Tetragonal Pb2ZnTe3 from first principles

The starting structure is that of PbTe (Fm-3m), with 1/3 of the Pb replaced by Zn in one ordered arrangement.

Structure relaxed by r2SCAN in the program VASP. Relaxed separately: PBE (VASP) and the machine-learned potential PET-MAD-S 1.6.

Computing times, on virtual CPUs of a shared server
Method | k-points | One run
r2SCAN (VASP) | 8×8×8 | not given
r2SCAN (GPAW) | 8×8×8 | 11 min on 8 CPUs
PBE (VASP) | 8×8×8 | not given
TPSS (VASP) | 8×8×8 | not given
PET-MAD-S 1.6 | n/a | under 1 s on 1 CPU
One run is the wall time to compute the 6-atom cell from scratch, at fixed geometry with those k-points, plus any analysis of its bands, orbitals and charges, which differs between methods.

A machine-learned potential finds that this structure, once disturbed, distorts and gains at least 66 meV per atom. The density of states is a broadened average over interpolated bands, and can be 20% or more from the value at the Fermi level itself. The orbitals' densities at the program's own Fermi level add up to more than the r2SCAN density of states. Two such values in three are over 10% too low, and some by half.

The crystal is tetragonal, I4/mmm (No. 139), with a = 4.539 Å, c = 18.464 Å. Its sites are Zn 2b (0, 0, 1/2); Te 2a (0, 0, 0), 4e (0, 0, 0.3523); Pb 4e (0, 0, 0.1648).

Method | Formation energy (eV/atom) | Volume per atom (Å³) | Bulk modulus (GPa) | Density of states at E_F (states/eV per atom)
r2SCAN | −0.352 | 31.71 | n/a | 0.06
PBE | −0.269 | 32.18 | n/a | 0.09
PET-MAD-S 1.6 | −0.369 | 31.87 | 33 | n/a

It has no band gap in r2SCAN, and the states at the Fermi level are mainly Te p.

At 0 K, PET-MAD-S 1.6 finds it unstable, with imaginary vibration at the zone centre (down to 108i cm⁻¹).